Relaxed structures: SnGeSe4

In SnGeSe4, every Ge atom was replaced by Ti or Pt. Each began in the structure of SnGeSe4, and the atoms and the lattice relaxed within its symmetry.

SnGeSe4 (P-3m1), relaxed in r2SCAN+D3(BJ) (VASP):
{"group": "P-3m1", "cell": {"a": 3.712, "c": 12.347}, "sites": [["Ge", "1b", 0, 0, 0.5], ["Se", "2d", "1/3", "2/3", 0.1305], ["Se", "2d", "1/3", "2/3", 0.6183], ["Sn", "1a", 0, 0, 0]]}

SnGeSe4 (P-3m1), relaxed in LDA (SIESTA) (doubtful: it relaxed to a cell whose proportions differ from the given one's by over 8%):
{"group": "P-3m1", "cell": {"a": 3.776, "c": 10.979}, "sites": [["Ge", "1b", 0, 0, 0.5], ["Se", "2d", "1/3", "2/3", 0.149], ["Se", "2d", "1/3", "2/3", 0.634], ["Sn", "1a", 0, 0, 0]]}

SnTiSe4 (P-3m1), relaxed in LDA (SIESTA):
{"group": "P-3m1", "cell": {"a": 3.667, "c": 11.545}, "sites": [["Se", "2d", "1/3", "2/3", 0.1429], ["Se", "2d", "1/3", "2/3", 0.6258], ["Sn", "1a", 0, 0, 0], ["Ti", "1b", 0, 0, 0.5]]}

SnPtSe4 (P-3m1), relaxed in r2SCAN+D3(BJ) (VASP):
{"group": "P-3m1", "cell": {"a": 3.769, "c": 11.575}, "sites": [["Pt", "1b", 0, 0, 0.5], ["Se", "2d", "1/3", "2/3", 0.1378], ["Se", "2d", "1/3", "2/3", 0.6103], ["Sn", "1a", 0, 0, 0]]}

SnPtSe4 (P-3m1), relaxed in LDA (SIESTA) (doubtful: it relaxed to a cell whose proportions differ from the given one's by over 8%):
{"group": "P-3m1", "cell": {"a": 3.805, "c": 10.449}, "sites": [["Pt", "1b", 0, 0, 0.5], ["Se", "2d", "1/3", "2/3", 0.1545], ["Se", "2d", "1/3", "2/3", 0.6203], ["Sn", "1a", 0, 0, 0]]}

SnTiSe4 (P-3m1), held on the lattice of SnGeSe4, relaxed in r2SCAN+D3(BJ) (VASP):
{"group": "P-3m1", "cell": {"a": 3.712, "c": 12.343}, "sites": [["Se", "2d", "1/3", "2/3", 0.1307], ["Se", "2d", "1/3", "2/3", 0.6177], ["Sn", "1a", 0, 0, 0], ["Ti", "1b", 0, 0, 0.5]]}

SnTiSe4 (P-3m1), held on the lattice of SnGeSe4, relaxed in PBE+D3(BJ) (VASP):
{"group": "P-3m1", "cell": {"a": 3.735, "c": 11.768}, "sites": [["Se", "2d", "1/3", "2/3", 0.1385], ["Se", "2d", "1/3", "2/3", 0.6232], ["Sn", "1a", 0, 0, 0], ["Ti", "1b", 0, 0, 0.5]]}

SnTiSe4 (P-3m1), held on the lattice of SnGeSe4, relaxed in LDA (SIESTA) (doubtful: it relaxed to a cell whose proportions differ from the given one's by over 8%):
{"group": "P-3m1", "cell": {"a": 3.774, "c": 10.996}, "sites": [["Se", "2d", "1/3", "2/3", 0.1457], ["Se", "2d", "1/3", "2/3", 0.6266], ["Sn", "1a", 0, 0, 0], ["Ti", "1b", 0, 0, 0.5]]}
